Relaxed structures: IrCuAl2

In IrCuAl2, every Cu atom was replaced by Rh or Pt. Each began in the structure of IrCuAl2, and the atoms and the lattice relaxed within its symmetry.

IrCuAl2 (Cmme), relaxed in BEEF-vdW (VASP):
{"group": "Cmme", "cell": {"a": 5.124, "b": 8.153, "c": 5.252}, "sites": [["Al", "4b", 0.25, 0, 0.5], ["Al", "4g", 0, 0.25, 0.1731], ["Cu", "4a", 0.25, 0, 0], ["Ir", "4g", 0, 0.25, 0.6805]]}

IrRhAl2 (Cmme), unstable to distortion according to a learned potential, relaxed in PBEsol (our DFT code):
{"group": "Cmme", "cell": {"a": 5.32, "b": 7.959, "c": 5.202}, "sites": [["Al", "4b", 0.25, 0, 0.5], ["Al", "4g", 0, 0.25, 0.1789], ["Ir", "4g", 0, 0.25, 0.6765], ["Rh", "4a", 0.25, 0, 0]]}

IrRhAl2 (Cmme), unstable to distortion according to a learned potential, relaxed in BEEF-vdW (VASP):
{"group": "Cmme", "cell": {"a": 5.395, "b": 8.048, "c": 5.26}, "sites": [["Al", "4b", 0.25, 0, 0.5], ["Al", "4g", 0, 0.25, 0.1782], ["Ir", "4g", 0, 0.25, 0.6733], ["Rh", "4a", 0.25, 0, 0]]}

IrRhAl2 (Cmme), unstable to distortion according to a learned potential, relaxed in r2SCAN+D3(BJ) (our DFT code):
{"group": "Cmme", "cell": {"a": 5.305, "b": 7.944, "c": 5.182}, "sites": [["Al", "4b", 0.25, 0, 0.5], ["Al", "4g", 0, 0.25, 0.1797], ["Ir", "4g", 0, 0.25, 0.6757], ["Rh", "4a", 0.25, 0, 0]]}

IrPtAl2 (Cmme), relaxed in PBEsol (our DFT code):
{"group": "Cmme", "cell": {"a": 5.322, "b": 8.105, "c": 5.248}, "sites": [["Al", "4b", 0.25, 0, 0.5], ["Al", "4g", 0, 0.25, 0.1736], ["Ir", "4g", 0, 0.25, 0.6622], ["Pt", "4a", 0.25, 0, 0]]}

IrPtAl2 (Cmme), relaxed in BEEF-vdW (VASP):
{"group": "Cmme", "cell": {"a": 5.394, "b": 8.186, "c": 5.311}, "sites": [["Al", "4b", 0.25, 0, 0.5], ["Al", "4g", 0, 0.25, 0.1737], ["Ir", "4g", 0, 0.25, 0.6596], ["Pt", "4a", 0.25, 0, 0]]}

IrPtAl2 (Cmme), relaxed in r2SCAN+D3(BJ) (our DFT code):
{"group": "Cmme", "cell": {"a": 5.313, "b": 8.077, "c": 5.232}, "sites": [["Al", "4b", 0.25, 0, 0.5], ["Al", "4g", 0, 0.25, 0.1741], ["Ir", "4g", 0, 0.25, 0.6613], ["Pt", "4a", 0.25, 0, 0]]}

IrPtAl2 (Cmme), held on the lattice of IrCuAl2, relaxed in r2SCAN (our DFT code):
{"group": "Cmme", "cell": {"a": 5.07, "b": 8.055, "c": 5.206}, "sites": [["Al", "4b", 0.25, 0, 0.5], ["Al", "4g", 0, 0.25, 0.1744], ["Ir", "4g", 0, 0.25, 0.6627], ["Pt", "4a", 0.25, 0, 0]]}

IrPtAl2 (Cmme), held on the lattice of IrCuAl2, relaxed in PBEsol (our DFT code):
{"group": "Cmme", "cell": {"a": 5.064, "b": 8.041, "c": 5.2}, "sites": [["Al", "4b", 0.25, 0, 0.5], ["Al", "4g", 0, 0.25, 0.1749], ["Ir", "4g", 0, 0.25, 0.664], ["Pt", "4a", 0.25, 0, 0]]}

IrPtAl2 (Cmme), held on the lattice of IrCuAl2, relaxed in BEEF-vdW (VASP):
{"group": "Cmme", "cell": {"a": 5.124, "b": 8.153, "c": 5.252}, "sites": [["Al", "4b", 0.25, 0, 0.5], ["Al", "4g", 0, 0.25, 0.1744], ["Ir", "4g", 0, 0.25, 0.6623], ["Pt", "4a", 0.25, 0, 0]]}

IrPtAl2 (Cmme), held on the lattice of IrCuAl2, relaxed in r2SCAN+D3(BJ) (our DFT code):
{"group": "Cmme", "cell": {"a": 5.045, "b": 8.014, "c": 5.177}, "sites": [["Al", "4b", 0.25, 0, 0.5], ["Al", "4g", 0, 0.25, 0.1751], ["Ir", "4g", 0, 0.25, 0.6633], ["Pt", "4a", 0.25, 0, 0]]}
